Relaxed structures: GeO2

Films of GeO2 with (001) faces were cut to different thicknesses. Each has the bulk's composition, and bare surfaces. The in-plane lattice was held at the bulk's, and all atoms relaxed.

The (001) surface of GeO2 (P41212), 7.2 Å film, relaxed in r2SCAN:
12
Lattice="4.9829 0 0 0 4.9829 0 0 0 18.9994" pbc="T T F"
O 1.417 0.806 6.327
Ge 0.869 4.487 7.127
O 4.225 3.863 7.184
O 1.672 3.472 8.308
Ge 3.387 3.255 8.588
O 3.642 1.558 8.908
O 3.833 4.049 10.091
Ge 4.087 0.764 10.412
O 0.819 0.981 10.691
O 3.249 1.371 11.815
Ge 1.623 1.996 11.872
O 1.075 3.297 12.673

The (001) surface of GeO2 (P41212), 10.8 Å film, relaxed in r2SCAN:
18
Lattice="4.9829 0 0 0 4.9829 0 0 0 22.5944" pbc="T T F"
O 1.365 0.895 6.331
Ge 0.82 4.576 7.133
O 4.176 3.955 7.2
O 1.626 3.573 8.322
Ge 3.337 3.358 8.61
O 3.605 1.66 8.925
O 3.813 4.152 10.101
Ge 4.063 0.867 10.412
O 0.785 1.111 10.714
O 3.276 1.38 11.88
Ge 1.571 1.625 12.183
O 1.321 3.323 12.494
O 1.114 0.831 13.67
Ge 0.845 4.117 13.985
O 4.118 3.901 14.273
O 1.684 3.52 15.394
Ge 3.312 2.899 15.462
O 3.856 1.596 16.264

The (001) surface of GeO2 (P41212), 10.8 Å film, relaxed in PBEsol:
18
Lattice="4.9827 0 0 0 4.9827 0 0 0 22.5944" pbc="T T F"
O 1.39 0.834 6.214
Ge 0.827 4.554 7.076
O 4.16 3.959 7.155
O 1.611 3.552 8.298
Ge 3.337 3.366 8.588
O 3.608 1.653 8.894
O 3.805 4.145 10.099
Ge 4.057 0.874 10.402
O 0.793 1.105 10.704
O 3.284 1.387 11.89
Ge 1.565 1.617 12.192
O 1.314 3.329 12.496
O 1.117 0.838 13.701
Ge 0.846 4.108 14.007
O 4.102 3.922 14.296
O 1.668 3.515 15.439
Ge 3.318 2.92 15.519
O 3.881 1.657 16.38

The (001) surface of GeO2 (P41212), 14.4 Å film, relaxed in r2SCAN:
24
Lattice="4.9829 0 0 0 4.9829 0 0 0 26.1893" pbc="T T F"
O 1.417 0.849 6.351
O 4.229 3.906 7.22
Ge 0.872 4.53 7.153
O 1.679 3.527 8.343
Ge 3.389 3.31 8.63
O 3.656 1.613 8.945
O 3.867 4.104 10.121
Ge 4.114 0.819 10.432
O 0.836 1.067 10.735
O 3.325 1.325 11.902
Ge 1.624 1.574 12.206
O 1.361 3.273 12.509
O 1.131 0.781 13.68
Ge 0.868 4.066 13.983
O 4.149 3.816 14.287
O 1.656 3.559 15.454
Ge 3.36 3.311 15.757
O 3.608 1.612 16.068
O 3.819 4.104 17.244
Ge 4.085 0.819 17.56
O 0.812 1.036 17.846
O 3.246 1.415 18.969
Ge 1.619 2.038 19.036
O 1.075 3.34 19.838

The (001) surface of GeO2 (P41212), 14.4 Å film, relaxed in PBEsol:
24
Lattice="4.9827 0 0 0 4.9827 0 0 0 26.1893" pbc="T T F"
O 1.441 0.793 6.212
Ge 0.879 4.514 7.076
O 4.211 3.919 7.156
O 1.663 3.515 8.3
Ge 3.389 3.327 8.589
O 3.657 1.614 8.895
O 3.859 4.106 10.1
Ge 4.107 0.835 10.404
O 0.842 1.072 10.706
O 3.332 1.339 11.893
Ge 1.617 1.575 12.197
O 1.358 3.287 12.498
O 1.133 0.795 13.692
Ge 0.875 4.066 13.992
O 4.142 3.83 14.296
O 1.649 3.563 15.484
Ge 3.367 3.327 15.786
O 3.615 1.615 16.09
O 3.817 4.106 17.294
Ge 4.085 0.835 17.6
O 0.829 1.024 17.889
O 3.263 1.427 19.033
Ge 1.613 2.023 19.113
O 1.05 3.284 19.978

The (001) surface of GeO2 (P41212), 18.0 Å film, relaxed in r2SCAN:
30
Lattice="4.9829 0 0 0 4.9829 0 0 0 29.7842" pbc="T T F"
O 1.385 0.892 6.37
O 4.197 3.95 7.24
Ge 0.841 4.574 7.173
O 1.648 3.572 8.363
Ge 3.358 3.354 8.65
O 3.624 1.657 8.965
O 3.836 4.148 10.141
Ge 4.083 0.864 10.452
O 0.804 1.113 10.755
O 3.293 1.369 11.922
Ge 1.592 1.621 12.226
O 1.331 3.319 12.53
O 1.098 0.828 13.7
Ge 0.837 4.112 14.003
O 4.12 3.86 14.308
O 1.628 3.614 15.476
Ge 3.329 3.362 15.781
O 3.59 1.663 16.085
O 3.823 4.155 17.255
Ge 4.084 0.871 17.558
O 0.802 1.122 17.862
O 3.295 1.378 19.029
Ge 1.591 1.628 19.332
O 1.344 3.326 19.644
O 1.132 0.835 20.819
Ge 0.866 4.12 21.135
O 4.139 3.903 21.422
O 1.706 3.524 22.544
Ge 3.332 2.901 22.611
O 3.876 1.599 23.414

The (001) surface of GeO2 (P41212), 18.0 Å film, relaxed in PBEsol:
30
Lattice="4.9827 0 0 0 4.9827 0 0 0 29.7842" pbc="T T F"
O 1.41 0.826 6.214
Ge 0.848 4.546 7.076
O 4.181 3.95 7.155
O 1.632 3.547 8.3
Ge 3.358 3.359 8.588
O 3.625 1.646 8.894
O 3.83 4.138 10.099
Ge 4.076 0.868 10.403
O 0.81 1.108 10.705
O 3.3 1.371 11.892
Ge 1.585 1.61 12.196
O 1.33 3.323 12.498
O 1.1 0.832 13.691
Ge 0.845 4.102 13.993
O 4.114 3.862 14.297
O 1.622 3.612 15.487
Ge 3.337 3.372 15.791
O 3.591 1.659 16.093
O 3.822 4.151 17.286
Ge 4.077 0.881 17.588
O 0.809 1.12 17.892
O 3.302 1.384 19.079
Ge 1.584 1.624 19.381
O 1.339 3.336 19.686
O 1.134 0.846 20.89
Ge 0.867 4.115 21.196
O 4.123 3.927 21.484
O 1.69 3.524 22.629
Ge 3.339 2.928 22.708
O 3.901 1.665 23.57
